Computed properties of BaTi2TlO6 (Cm)

BaTi2TlO6 was derived from BaTi2AlO6 (Cm; itself made from LaAlO3 by substitution) by replacing Al by Tl.

The geometry is from r2SCAN (VASP, 520 eV cutoff) under symmetry constraints. Values from PBEsol (VASP) and the machine-learned potential SevenNet-l3i5 follow a separate relaxation.

Computing times, on virtual CPUs of a shared Intel Xeon server
Method | k-points | One run
r2SCAN (VASP) | 7×7×7 | not given
r2SCAN (GPAW) | 7×7×7 | 16 min on 8 CPUs
PBEsol (VASP) | 7×7×7 | not given
MS-PBEl (VASP) | 7×7×7 | not given
SevenNet-l3i5 | n/a | under 1 s on 1 CPU
One run is the wall time to compute the 10-atom cell from scratch, at fixed geometry with those k-points, plus any analysis of its bands, orbitals and charges, which differs between methods.

An atom moved by 0.9 Å as the cell relaxed, so its bonds may not be those that it was built with. The cell's proportions changed by 29% as it relaxed. A machine-learned potential finds that this structure, once disturbed, distorts and gains at least 32 meV per atom. The density of states is a broadened average over interpolated bands, and can be 20% or more from the value at the Fermi level itself.

data_BaTi2TlO6
_symmetry_space_group_name_H-M 'Cm'
_symmetry_Int_Tables_number 8
_cell_length_a 9.532
_cell_length_b 5.756
_cell_length_c 6.433
_cell_angle_alpha 90
_cell_angle_beta 116.54
_cell_angle_gamma 90
loop_
_atom_site_label
_atom_site_fract_x
_atom_site_fract_y
_atom_site_fract_z
O1 0.089 0.2448 0.9492
O2 0.4017 0.2091 0.1578
O3 0.7254 0 0.376
O4 0.2277 0 0.4102
Tl1 0.9922 0 0.4382
Ti1 0.5534 0 0.1155
Ti2 0.2318 0 0.1401
Ba1 0.7881 0 0.8059

Property | r2SCAN | PBEsol | SevenNet-l3i5
Formation energy (eV/atom) | −2.693 | −2.530 | −2.491
Volume per atom (Å³) | 15.79 | 15.33 | 16.52
Density of states at E_F (states/eV per atom) | 0.45 | 0.43 | n/a

It has no band gap in r2SCAN, and the states at the Fermi level are mainly O p and Tl s.

At 0 K, SevenNet-l3i5 finds almost no stiffness against one strain.